Relaxed structures: Au3In

A uniaxial stress strained Au3In along [100]. Positive strain is tensile. The atoms and the rest of the lattice relaxed, so that the only stress is the imposed one.

Au3In (Pmmn), +0.8% uniaxial strain along [100], relaxed in PBEsol (VASP):
{"group": "Pmmn", "origin": 2, "cell": {"a": 4.744, "b": 5.876, "c": 5.137}, "sites": [["Au", "2b", 0.25, 0.75, 0.3349], ["Au", "4e", 0.25, 0.5015, 0.8348], ["In", "2a", 0.25, 0.25, 0.3324]]}

Au3In (Pmmn), +1.6% uniaxial strain along [100], relaxed in PBEsol (VASP):
{"group": "Pmmn", "origin": 2, "cell": {"a": 4.782, "b": 5.841, "c": 5.132}, "sites": [["Au", "2b", 0.25, 0.75, 0.336], ["Au", "4e", 0.25, 0.5014, 0.8357], ["In", "2a", 0.25, 0.25, 0.3334]]}

Au3In (Pmmn), +2.4% uniaxial strain along [100], relaxed in PBEsol (VASP):
{"group": "Pmmn", "origin": 2, "cell": {"a": 4.819, "b": 5.809, "c": 5.128}, "sites": [["Au", "2b", 0.25, 0.75, 0.337], ["Au", "4e", 0.25, 0.5013, 0.8365], ["In", "2a", 0.25, 0.25, 0.3343]]}

Au3In (Pmmn), +2.4% uniaxial strain along [100], other dimensions held, relaxed in PBEsol (VASP):
{"group": "Pmmn", "origin": 2, "cell": {"a": 4.819, "b": 5.911, "c": 5.144}, "sites": [["Au", "2b", 0.25, 0.75, 0.3351], ["Au", "4e", 0.25, 0.5015, 0.8352], ["In", "2a", 0.25, 0.25, 0.3325]]}
